Relaxed structures: NiAg7

In NiAg7, every Ag atom was replaced by Li or Au. Each began in the structure of NiAg7, and the atoms and the lattice relaxed within its symmetry.

NiAg7 (Fm-3m), relaxed in LAK (VASP):
{"group": "Fm-3m", "cell": {"a": 8.357}, "sites": [["Ag", "4b", 0, 0, 0.5], ["Ag", "24d", 0, 0.25, 0.25], ["Ni", "4a", 0, 0, 0]]}

NiAg7 (Fm-3m), relaxed in MS-B86bl (VASP):
{"group": "Fm-3m", "cell": {"a": 8.051}, "sites": [["Ag", "4b", 0, 0, 0.5], ["Ag", "24d", 0, 0.25, 0.25], ["Ni", "4a", 0, 0, 0]]}

NiAg7 (Fm-3m), relaxed in HISS (our DFT code):
{"group": "Fm-3m", "cell": {"a": 8.13}, "sites": [["Ag", "4b", 0, 0, 0.5], ["Ag", "24d", 0, 0.25, 0.25], ["Ni", "4a", 0, 0, 0]]}

NiAg7 (Fm-3m), relaxed in HSE06 (our DFT code):
{"group": "Fm-3m", "cell": {"a": 8.129}, "sites": [["Ag", "4b", 0, 0, 0.5], ["Ag", "24d", 0, 0.25, 0.25], ["Ni", "4a", 0, 0, 0]]}

NiLi7 (Fm-3m), relaxed in LDA (VASP):
{"group": "Fm-3m", "cell": {"a": 7.784}, "sites": [["Li", "4b", 0, 0, 0.5], ["Li", "24d", 0, 0.25, 0.25], ["Ni", "4a", 0, 0, 0]]}

NiLi7 (Fm-3m), relaxed in LAK (VASP):
{"group": "Fm-3m", "cell": {"a": 8.12}, "sites": [["Li", "4b", 0, 0, 0.5], ["Li", "24d", 0, 0.25, 0.25], ["Ni", "4a", 0, 0, 0]]}

NiLi7 (Fm-3m), relaxed in MS-B86bl (VASP):
{"group": "Fm-3m", "cell": {"a": 8.098}, "sites": [["Li", "4b", 0, 0, 0.5], ["Li", "24d", 0, 0.25, 0.25], ["Ni", "4a", 0, 0, 0]]}

NiLi7 (Fm-3m), relaxed in HISS (our DFT code):
{"group": "Fm-3m", "cell": {"a": 8.113}, "sites": [["Li", "4b", 0, 0, 0.5], ["Li", "24d", 0, 0.25, 0.25], ["Ni", "4a", 0, 0, 0]]}

NiLi7 (Fm-3m), relaxed in HSE06 (our DFT code):
{"group": "Fm-3m", "cell": {"a": 8.049}, "sites": [["Li", "4b", 0, 0, 0.5], ["Li", "24d", 0, 0.25, 0.25], ["Ni", "4a", 0, 0, 0]]}

NiAu7 (Fm-3m), relaxed in LAK (VASP):
{"group": "Fm-3m", "cell": {"a": 8.358}, "sites": [["Au", "4b", 0, 0, 0.5], ["Au", "24d", 0, 0.25, 0.25], ["Ni", "4a", 0, 0, 0]]}

NiAu7 (Fm-3m), relaxed in MS-B86bl (VASP):
{"group": "Fm-3m", "cell": {"a": 8.047}, "sites": [["Au", "4b", 0, 0, 0.5], ["Au", "24d", 0, 0.25, 0.25], ["Ni", "4a", 0, 0, 0]]}

NiAu7 (Fm-3m), relaxed in HISS (our DFT code):
{"group": "Fm-3m", "cell": {"a": 8.112}, "sites": [["Au", "4b", 0, 0, 0.5], ["Au", "24d", 0, 0.25, 0.25], ["Ni", "4a", 0, 0, 0]]}

NiLi7 (Fm-3m), held on the lattice of NiAg7, spin-polarized, relaxed in HISS (our DFT code) (doubtful):
{"group": "Fm-3m", "cell": {"a": 8.129}, "sites": [["Li", "4b", 0, 0, 0.5], ["Li", "24d", 0, 0.25, 0.25], ["Ni", "4a", 0, 0, 0]]}

NiLi7 (Fm-3m), held on the lattice of NiAg7, spin-polarized, relaxed in HSE06 (our DFT code):
{"group": "Fm-3m", "cell": {"a": 8.129}, "sites": [["Li", "4b", 0, 0, 0.5], ["Li", "24d", 0, 0.25, 0.25], ["Ni", "4a", 0, 0, 0]]}
